Computed properties of In2GaPBi2 (P3m1)

This crystal was built from In2GaPSb2 (P3m1; itself made from InSb by substitution) by replacing Sb by Bi.

Method
We optimised the atoms and lattice with plane-wave r2SCAN in our DFT code, keeping the symmetry. For comparison we relaxed it with PBEsol (our DFT code).

Computing times, on virtual CPUs of a shared AMD EPYC server
Method | k-points | One run
r2SCAN (our DFT code) | 10×10×4 | 1.7 min on 1 CPU
PBEsol (our DFT code) | 10×10×4 | 64 s on 1 CPU
SCAN+rVV10 (VASP) | 10×10×4 | not given
r2SCAN+D3(BJ)-ATM (our DFT code) | 10×10×4 | 74 s on 1 CPU
HSE06 (our DFT code) | 10×10×4 | 4.4 min on 8 CPUs
One run is the wall time to compute the 6-atom cell from scratch, at fixed geometry with those k-points, plus any analysis of its bands, orbitals and charges, which differs between methods.

The formation energy's elemental references include orthorhombic P. For the thermal conductivity, force constants were fitted to randomly displaced supercells, with k-meshes of their own, for the phonons' Boltzmann equation with three-phonon, four-phonon and isotope scattering. The crystal is perfect, ordered and at its 0 K volume, and conduction and scattering by electrons are left out. With r2SCAN or PBEsol, half of about 90 measured crystals came within a fifth and nine in ten within a factor of 2, not counting the softest and most anharmonic, for which no value is given. Where a gap was too narrow for Born charges, long-range dipole forces are left out, which in tests changed a value by up to about 10%. A random alloy can conduct several times less than an ordered one, and tens of times less if its masses differ widely. A learned potential lacks long-range dipole forces, and is typically 10 to 25% from DFT.

Structure
The crystal is trigonal (P3m1). Its primitive cell in extended XYZ format, in Å:
6
Lattice="4.4727 0 0 -2.2364 3.8735 0 0 0 11.0421" pbc="T T T"
P 0 2.582 0.9
Ga 2.236 1.291 7.374
In 0 0 0.182
In 0 2.582 3.459
Bi 0 0 8.289
Bi 2.236 1.291 4.641

Stability
At 0 K, r2SCAN finds no imaginary vibration at the zone centre.

Properties
Method | Formation energy (eV/atom) | Volume per atom (Å³) | Mean lattice thermal conductivity at 300 K (W/(m K)) | Bulk modulus (GPa)
r2SCAN | −0.093 | 31.88 | 4.9 | n/a
PBEsol | 0.026 | 31.45 | 2.3 | 45

It has no band gap in r2SCAN. It has none in HSE06 either.